Relaxed structures: HfGe2Si3N8

One point defect at a time was put into HfGe2Si3N8: Si-on-Ge antisite; N interstitial. The perfect cell has 28 atoms. Its lattice was held, and the atoms relaxed.

HfGe2Si3N8 (R-3m), relaxed in HSE06 (VASP):
{"group": "R-3m", "cell": {"a": 5.706, "c": 14.252}, "sites": [["Ge", "6c", 0, 0, 0.3807], ["Hf", "3a", 0, 0, 0], ["N", "6c", 0, 0, 0.2394], ["N", "18h", 0.0146, 0.5073, 0.7622], ["Si", "9d", 0, 0.5, 0.5]]}

HfGe2Si3N8 (R-3m), relaxed in PBEsol (GPAW):
{"group": "R-3m", "cell": {"a": 5.749, "c": 14.338}, "sites": [["Ge", "6c", 0, 0, 0.3802], ["Hf", "3a", 0, 0, 0], ["N", "6c", 0, 0, 0.2389], ["N", "18h", 0.015, 0.5075, 0.7624], ["Si", "9d", 0, 0.5, 0.5]]}

A neutral Si-on-Ge antisite in HfGe2Si3N8 (R-3m), 28-atom cell, relaxed in HSE06 (VASP):
28
Lattice="-5.7058 0 0 -2.8529 -4.9414 0 2.8529 -1.6471 9.5016" pbc="T T T"
Ge -2.853 -1.647 0.676
N -5.706 -3.294 1.266
N -2.853 -3.373 1.357
N -4.348 -0.784 1.357
N -1.358 -0.784 1.357
Si -7.134 -4.119 2.351
Si -4.278 -4.119 2.351
Si -5.706 -1.645 2.351
N -5.706 -4.866 3.377
N -2.853 -4.941 3.411
N -4.345 -2.508 3.377
N -1.361 -2.508 3.377
Ge -2.853 -1.647 4.054
Hf -5.706 -3.294 4.74
Ge -2.853 -4.941 5.427
N -4.344 -4.08 6.118
N -1.362 -4.08 6.118
N 0 -1.722 6.118
N -2.853 -1.647 6.137
Si 0 -4.929 7.14
Si -1.416 -2.477 7.14
Si 1.416 -2.477 7.14
N -4.284 -5.768 8.191
N -1.422 -5.768 8.191
N -2.853 -3.289 8.191
N 0 -3.294 8.163
Si -2.853 -4.941 8.828
Hf -2.853 -1.647 9.469

A neutral Si-on-Ge antisite in HfGe2Si3N8 (R-3m), 28-atom cell, relaxed in PBEsol (GPAW):
28
Lattice="-5.7491 0 0 -2.8746 -4.9789 0 2.8746 -1.6596 9.5583" pbc="T T T"
Ge -2.875 -1.66 0.676
N -5.749 -3.319 1.278
N -2.875 -3.403 1.367
N -4.384 -0.788 1.367
N -1.365 -0.788 1.367
Si -7.188 -4.15 2.364
Si -4.31 -4.15 2.364
Si -5.749 -1.657 2.364
N -2.875 -4.979 3.424
N -5.749 -4.902 3.395
N -4.379 -2.528 3.395
N -1.37 -2.528 3.395
Ge -2.875 -1.66 4.087
Hf -5.749 -3.319 4.764
Ge -2.875 -4.979 5.451
N -4.379 -4.11 6.158
N -1.37 -4.11 6.158
N -2.875 -1.66 6.183
N 0 -1.738 6.158
Si 0 -4.967 7.183
Si -1.427 -2.496 7.183
Si 1.427 -2.496 7.183
N -4.314 -5.81 8.242
N -1.435 -5.81 8.242
N -2.875 -3.317 8.242
N 0 -3.319 8.205
Si -2.875 -4.979 8.887
Hf -2.875 -1.66 9.516

A neutral Si-on-Ge antisite in HfGe2Si3N8 (R-3m), 28-atom cell, relaxed in r2SCAN (VASP):
28
Lattice="-5.727 0 0 -2.8635 -4.9597 0 2.8635 -1.6532 9.5428" pbc="T T T"
Ge -2.864 -1.653 0.68
N -5.727 -3.306 1.275
N -2.864 -3.389 1.362
N -4.366 -0.786 1.362
N -1.361 -0.786 1.362
Si -7.161 -4.134 2.359
Si -4.293 -4.134 2.359
Si -5.727 -1.651 2.359
N -2.864 -4.96 3.417
N -5.727 -4.881 3.391
N -4.363 -2.519 3.391
N -1.364 -2.519 3.391
Ge -2.864 -1.653 4.067
Hf -5.727 -3.306 4.759
Ge -2.864 -4.96 5.449
N -4.362 -4.095 6.144
N -1.365 -4.095 6.144
N 0 -1.73 6.144
N -2.864 -1.653 6.179
Si 0 -4.947 7.171
Si -1.421 -2.486 7.171
Si 1.421 -2.486 7.171
N -4.298 -5.788 8.233
N -1.429 -5.788 8.233
N -2.864 -3.303 8.233
N 0 -3.306 8.19
Si -2.864 -4.96 8.866
Hf -2.864 -1.653 9.506

A neutral N interstitial in HfGe2Si3N8 (R-3m), 28-atom cell, spin-polarized, relaxed in HSE06 (VASP):
29
Lattice="-5.7058 0 0 -2.8529 -4.9414 0 2.8529 -1.6471 9.5016" pbc="T T T"
Hf -0.042 -0.01 0.03
Ge -2.895 -1.619 0.647
N -5.748 -3.249 1.242
N -2.895 -3.331 1.348
N -4.395 -0.812 1.341
N -1.395 -0.812 1.341
Si -7.147 -4.094 2.287
Si -4.348 -4.094 2.287
Si -0.042 -1.679 2.397
N -5.748 -4.854 3.109
N -4.452 -2.593 3.344
N -1.338 -2.593 3.344
N -2.895 -4.965 3.411
Ge -2.895 -1.711 3.562
Hf -5.748 -3.637 4.773
N -2.895 -0.962 5.185
Ge -2.895 -4.973 5.459
N -0.042 -1.779 6.111
N -4.336 -4.008 6.213
N -1.453 -4.008 6.213
N -2.895 -1.473 6.385
Si -1.433 -2.439 7.193
Si 1.35 -2.439 7.193
Si -0.042 -4.853 7.347
N -4.356 -5.753 8.234
N -1.434 -5.753 8.234
N -2.895 -3.168 8.176
N -0.042 -3.247 8.237
Ge -2.895 -4.87 8.875

A neutral N interstitial in HfGe2Si3N8 (R-3m), 28-atom cell, spin-polarized, relaxed in PBEsol (GPAW):
29
Lattice="-5.7491 0 0 -2.8746 -4.9789 0 2.8746 -1.6596 9.5583" pbc="T T T"
Hf -2.917 -4.982 0.032
Ge -2.917 -1.627 0.652
N -5.791 -3.273 1.255
N -2.917 -3.353 1.362
N -4.435 -0.82 1.355
N -1.398 -0.82 1.355
Si -7.204 -4.128 2.303
Si -4.379 -4.128 2.303
Si -0.042 -1.697 2.415
N -5.791 -4.895 3.121
N -2.917 -5.004 3.422
N -4.495 -2.624 3.373
N -1.338 -2.624 3.373
Ge -2.917 -1.732 3.587
Hf -5.791 -3.683 4.805
N -2.917 -0.948 5.218
Ge -2.917 -5.017 5.479
N -0.042 -1.804 6.137
N -4.367 -4.039 6.257
N -1.467 -4.039 6.257
N -2.917 -1.479 6.416
Si -1.445 -2.453 7.232
Si 1.36 -2.453 7.232
Si -0.042 -4.884 7.392
N -2.917 -3.179 8.218
N -4.39 -5.796 8.278
N -1.444 -5.796 8.278
N -0.042 -3.264 8.282
Ge -2.917 -4.896 8.93

A neutral N interstitial in HfGe2Si3N8 (R-3m), 28-atom cell, spin-polarized, relaxed in r2SCAN (VASP):
29
Lattice="-5.727 0 0 -2.8635 -4.9597 0 2.8635 -1.6532 9.5428" pbc="T T T"
Hf -0.042 -0.014 0.031
Ge -2.906 -1.627 0.652
N -5.769 -3.261 1.251
N -4.412 -0.814 1.346
N -1.399 -0.814 1.346
N -2.906 -3.347 1.353
Si -7.173 -4.11 2.297
Si -4.365 -4.11 2.297
Si -0.042 -1.687 2.409
N -5.769 -4.87 3.123
N -2.906 -4.985 3.416
N -4.47 -2.605 3.359
N -1.341 -2.605 3.359
Ge -2.906 -1.719 3.583
Hf -5.769 -3.654 4.794
N -2.906 -0.963 5.208
Ge -2.906 -4.99 5.482
N -0.042 -1.787 6.136
N -4.353 -4.019 6.238
N -1.458 -4.019 6.238
N -2.906 -1.48 6.418
Si -1.44 -2.447 7.221
Si 1.356 -2.447 7.221
Si -0.042 -4.872 7.385
N -2.906 -3.178 8.21
N -4.374 -5.772 8.272
N -1.437 -5.772 8.272
N -0.042 -3.258 8.267
Ge -2.906 -4.887 8.916
